Crystal record: K2LiScI5Br (Cm)

K2LiScI5Br was derived from K2LiScBr6 (I4/m) by replacing 83.3% of the Br by I in an ordered pattern.

The geometry is from r2SCAN (our DFT code, 500 eV cutoff) under symmetry constraints. Single-point runs followed with the hybrid HSE06 (VASP). Values from PBEsol (our DFT code) follow a separate relaxation.

Computing times, on virtual CPUs of a shared AMD EPYC server
Method | k-points | One run
r2SCAN (our DFT code) | 5×5×5 | 3.4 min on 1 CPU
PBEsol (our DFT code) | 5×5×5 | 2.1 min on 1 CPU
r2SCAN50 (VASP) | 3×3×3 | not given
HSE06 (VASP) | 3×3×3 | not given
One run is the wall time to compute the 10-atom cell from scratch, at fixed geometry with those k-points, plus any analysis of its bands, orbitals and charges, which differs between methods.

Spin-orbit coupling is left out of the properties listed below, though the crystal holds I. The formation energy's elemental references include the Br2 molecule and the I2 molecule.

data_K2LiScI5Br
_symmetry_space_group_name_H-M 'Cm'
_symmetry_Int_Tables_number 8
_cell_length_a 10.907
_cell_length_b 11.996
_cell_length_c 7.813
_cell_angle_alpha 90
_cell_angle_beta 133.89
_cell_angle_gamma 90
loop_
_atom_site_label
_atom_site_fract_x
_atom_site_fract_y
_atom_site_fract_z
Li1 0.0237 0 0.0139
K1 0.4864 0.2395 0.4777
Sc1 0.4973 0 0.0077
I1 0.5 0.2425 0.0074
I2 0.1889 0 0.5101
I3 0.8132 0 0.5001
I4 0.684 0 0.8716
Br1 0.3201 0 0.1265

Band gap (eV): r2SCAN gives 2.60, HSE06 gives 3.44, PBEsol gives 2.22
Formation energy (eV/atom): r2SCAN gives −1.720, PBEsol gives −1.562
Volume per atom (Å³): r2SCAN gives 36.84, PBEsol gives 35.02
Long-wavelength refractive index: r2SCAN gives 1.94, PBEsol gives 2.08

In r2SCAN the gap is nearly direct; the valence edge is mainly I p; the conduction edge is mainly Sc d. r2SCAN50 typically makes a semiconductor's gap 2.2 eV too wide. The hybrid r2SCAN50 in the program VASP disagrees on the band gap, giving 6.22 eV.

At 0 K, r2SCAN finds a vibration that is very soft or unstable.